Relaxed structures: TaAs

In TaAs, every Ta atom was replaced by Nb, Mo or W. Each began in the structure of TaAs, and the atoms and the lattice relaxed within its symmetry.

TaAs (I41md), relaxed in SCAN (GPAW):
{"group": "I4_1md", "cell": {"a": 3.426, "c": 11.59}, "sites": [["As", "4a", 0, 0, 0.9176], ["Ta", "4a", 0, 0, 0.4998]]}

TaAs (I41md), relaxed in PBE (SIESTA):
{"group": "I4_1md", "cell": {"a": 3.477, "c": 11.785}, "sites": [["As", "4a", 0, 0, 0.9176], ["Ta", "4a", 0, 0, 0.4998]]}

NbAs (I41md), relaxed in PBE (SIESTA):
{"group": "I4_1md", "cell": {"a": 3.487, "c": 11.819}, "sites": [["As", "4a", 0, 0, 0.9178], ["Nb", "4a", 0, 0, 0.4996]]}

MoAs (I41md), relaxed in PBE (SIESTA):
{"group": "I4_1md", "cell": {"a": 3.376, "c": 11.688}, "sites": [["As", "4a", 0, 0, 0.9174], ["Mo", "4a", 0, 0, 0.5]]}

WAs (I41md), relaxed in SCAN (GPAW):
{"group": "I4_1md", "cell": {"a": 3.335, "c": 11.398}, "sites": [["As", "4a", 0, 0, 0.9178], ["W", "4a", 0, 0, 0.4996]]}

WAs (I41md), relaxed in PBE (SIESTA):
{"group": "I4_1md", "cell": {"a": 3.396, "c": 11.627}, "sites": [["As", "4a", 0, 0, 0.9177], ["W", "4a", 0, 0, 0.4997]]}

WAs (I41md), held on the lattice of TaAs, relaxed in PBE (SIESTA):
{"group": "I4_1md", "cell": {"a": 3.477, "c": 11.788}, "sites": [["As", "4a", 0, 0, 0.9179], ["W", "4a", 0, 0, 0.4995]]}
